Relaxed structures: MgTbNi

Films of MgTbNi with (001) faces were cut to different thicknesses. Each has the bulk's composition, and bare surfaces. The in-plane lattice was held at the bulk's, and all atoms relaxed.

MgTbNi (Cmcm), spin-polarized, relaxed in PBEsol:
{"group": "Cmcm", "cell": {"a": 3.549, "b": 17.432, "c": 3.945}, "sites": [["Mg", "4c", 0, 0.2976, 0.75], ["Ni", "4c", 0, 0.455, 0.75], ["Tb", "4c", 0, 0.0855, 0.75]]}

The (001) surface of MgTbNi (Cmcm), 3.9 Å film, spin-polarized, relaxed in PBEsol:
6
Lattice="8.8958 0.0078 0 -0.7108 3.4765 0 0 0 14.9685" pbc="T T F"
Tb 6.874 3.216 6.444
Mg 3.015 2.427 6.515
Ni 0.524 1.918 6.696
Ni 7.661 1.566 8.272
Tb 1.311 0.268 8.524
Mg 5.17 1.057 8.453

The (001) surface of MgTbNi (Cmcm), 5.9 Å film, spin-polarized, relaxed in PBEsol:
9
Lattice="8.8958 0.0078 0 -0.7108 3.4765 0 0 0 16.937" pbc="T T F"
Mg 3.016 2.427 6.349
Tb 6.858 3.213 6.532
Ni 0.393 1.891 6.651
Tb 1.51 0.309 8.469
Mg 5.068 1.036 8.469
Ni 7.675 1.569 8.469
Ni 0.393 1.891 10.286
Tb 6.858 3.213 10.405
Mg 3.016 2.427 10.588

The (001) surface of MgTbNi (Cmcm), 7.9 Å film, spin-polarized, relaxed in PBEsol:
12
Lattice="8.8958 0.0078 0 -0.7108 3.4765 0 0 0 18.9056" pbc="T T F"
Mg 3.017 2.428 6.329
Tb 6.919 3.225 6.513
Ni 0.44 1.901 6.666
Mg 5.069 1.036 8.342
Tb 1.536 0.314 8.506
Ni 7.749 1.584 8.455
Tb 6.649 3.17 10.4
Ni 0.436 1.9 10.451
Mg 3.116 2.448 10.564
Ni 7.745 1.584 12.24
Tb 1.266 0.259 12.393
Mg 5.168 1.057 12.576

The (001) surface of MgTbNi (Cmcm), 9.8 Å film, spin-polarized, relaxed in PBEsol:
15
Lattice="8.8958 0.0078 0 -0.7108 3.4765 0 0 0 20.8741" pbc="T T F"
Mg 2.994 2.423 6.363
Tb 6.891 3.22 6.523
Ni 0.408 1.894 6.659
Mg 5.075 1.038 8.329
Tb 1.488 0.304 8.499
Ni 7.715 1.577 8.467
Ni 0.389 1.891 10.437
Mg 3.143 2.453 10.437
Tb 6.67 3.175 10.437
Tb 1.488 0.304 12.375
Ni 7.715 1.577 12.407
Mg 5.075 1.038 12.545
Ni 0.408 1.894 14.215
Tb 6.891 3.22 14.351
Mg 2.994 2.423 14.512
